Relaxed structures: InGa5N6

In InGa5N6, one N atom in 18 (site 1 of 6) was replaced by C, O or Sb. All runs used one cell of 36 atoms, in which the atoms and the lattice relaxed.

InGa5N6 (Cm), relaxed in PBE (VASP):
{"group": "Cm", "cell": {"a": 12.097, "b": 3.273, "c": 7.812, "beta": 105.25}, "sites": [["Ga", "2a", 0.0526, 0.5, 0.1063], ["Ga", "2a", 0.1081, 0.5, 0.729], ["Ga", "2a", 0.2784, 0, 0.0517], ["Ga", "2a", 0.3898, 0.5, 0.7825], ["Ga", "2a", 0.4466, 0.5, 0.3852], ["In", "2a", 0.223, 0, 0.4457], ["N", "2a", 0.0121, 0, 0.651], ["N", "2a", 0.062, 0, 0.2492], ["N", "2a", 0.1807, 0.5, 0.989], ["N", "2a", 0.2371, 0.5, 0.6226], ["N", "2a", 0.3558, 0, 0.3093], ["N", "2a", 0.4037, 0, 0.9285]]}

C substituting for N (site 1 of 6) in InGa5N6 (Cm), 1 in 18, spin-polarized, relaxed in PBE (VASP):
36
Lattice="-6.0846 -4.8827 0.0038 6.0846 -4.8827 -0.0038 -2.0642 0 7.5738" pbc="T T T"
Ga 3.287 -6.499 0.383
Ga -2.806 -4.883 0.395
Ga 3.287 -3.266 0.383
Ga 0.428 -8.138 0.806
Ga 0.403 -4.883 0.802
Ga 0.428 -1.627 0.806
N 0.225 -6.515 1.884
N -5.833 -4.883 1.902
N 0.225 -3.251 1.884
N -2.38 -8.136 2.329
N -2.399 -4.883 2.345
N -2.38 -1.629 2.329
Ga -1.443 -6.511 2.924
Ga 4.651 -4.883 2.919
Ga -1.443 -3.254 2.924
In 1.806 -6.48 3.321
In 1.806 -3.286 3.321
In -4.286 -4.883 3.377
N -4.485 -6.541 4.712
N -4.485 -3.224 4.712
C 1.591 -4.883 4.76
N -1.227 -6.519 4.935
N -7.243 -4.883 4.935
N -1.227 -3.246 4.935
Ga -0.189 -8.125 5.522
Ga -0.211 -4.883 5.533
Ga -0.189 -1.64 5.522
Ga -2.962 -6.525 5.931
Ga 3.157 -4.883 5.923
Ga -2.962 -3.24 5.931
N -3.104 -4.883 7.027
N -3.075 -8.137 7.054
N -3.075 -1.628 7.054
N -5.925 -6.515 7.49
N 0.129 -4.883 7.517
N -5.925 -3.25 7.49

O substituting for N (site 1 of 6) in InGa5N6 (Cm), 1 in 18, relaxed in PBE (VASP):
36
Lattice="-6.0787 -4.9094 0.0095 6.0787 -4.9094 -0.0095 -2.0693 0 7.5646" pbc="T T T"
Ga 3.279 -6.547 0.383
Ga -2.8 -4.909 0.394
Ga 3.279 -3.272 0.383
Ga 0.426 -8.182 0.806
Ga 0.414 -4.909 0.806
Ga 0.426 -1.637 0.806
N 0.229 -6.542 1.883
N -5.836 -4.909 1.894
N 0.229 -3.277 1.883
N -2.38 -8.183 2.336
N -2.399 -4.909 2.341
N -2.38 -1.636 2.336
Ga -1.447 -6.54 2.91
Ga 4.64 -4.909 2.896
Ga -1.447 -3.279 2.91
In 1.801 -6.54 3.334
In 1.801 -3.279 3.334
In -4.288 -4.909 3.382
N -4.486 -6.576 4.704
N -4.486 -3.242 4.704
O 1.568 -4.909 4.787
N -1.2 -6.546 4.921
N -7.273 -4.909 4.93
N -1.2 -3.273 4.921
Ga -0.186 -8.175 5.51
Ga -0.186 -1.644 5.51
Ga -0.285 -4.909 5.558
Ga -2.966 -6.552 5.915
Ga -2.966 -3.267 5.915
Ga 3.187 -4.909 5.958
N -3.093 -8.185 7.022
N -3.092 -4.909 7.015
N -3.093 -1.633 7.022
N -5.928 -6.548 7.484
N 0.149 -4.909 7.476
N -5.928 -3.271 7.484

Sb substituting for N (site 1 of 6) in InGa5N6 (Cm), 1 in 18, relaxed in PBE (VASP):
36
Lattice="-6.2172 -4.9737 0.0128 6.2172 -4.9737 -0.0128 -2.1203 0 7.6742" pbc="T T T"
N 2.185 -4.974 0.025
Ga 3.38 -6.6 0.357
Ga -2.848 -4.974 0.4
Ga 3.38 -3.347 0.357
Ga 0.438 -8.286 0.821
Ga 0.438 -1.661 0.821
Ga 0.384 -4.974 0.894
N 0.208 -6.666 1.885
N -5.945 -4.974 1.938
N 0.208 -3.282 1.885
N -2.352 -8.268 2.308
N -2.352 -1.68 2.308
N -2.43 -4.974 2.384
Ga 4.753 -4.974 2.945
Ga -1.443 -6.626 2.966
Ga -1.443 -3.321 2.966
In 1.926 -6.864 3.153
In 1.926 -3.084 3.153
In -4.368 -4.974 3.439
N -4.605 -6.61 4.769
Sb 1.507 -4.974 4.812
N -4.605 -3.337 4.769
N -1.379 -6.702 5.023
N -7.311 -4.974 5.019
N -1.379 -3.245 5.023
Ga -0.165 -8.255 5.579
Ga -0.165 -1.692 5.579
Ga -0.713 -4.974 5.802
Ga -3.115 -6.699 6.013
Ga -3.115 -3.248 6.013
Ga 3.517 -4.974 6.148
N -3.15 -4.974 7.119
N -3.121 -8.294 7.186
N -3.121 -1.653 7.186
N -6.044 -6.645 7.595
N -6.044 -3.302 7.595
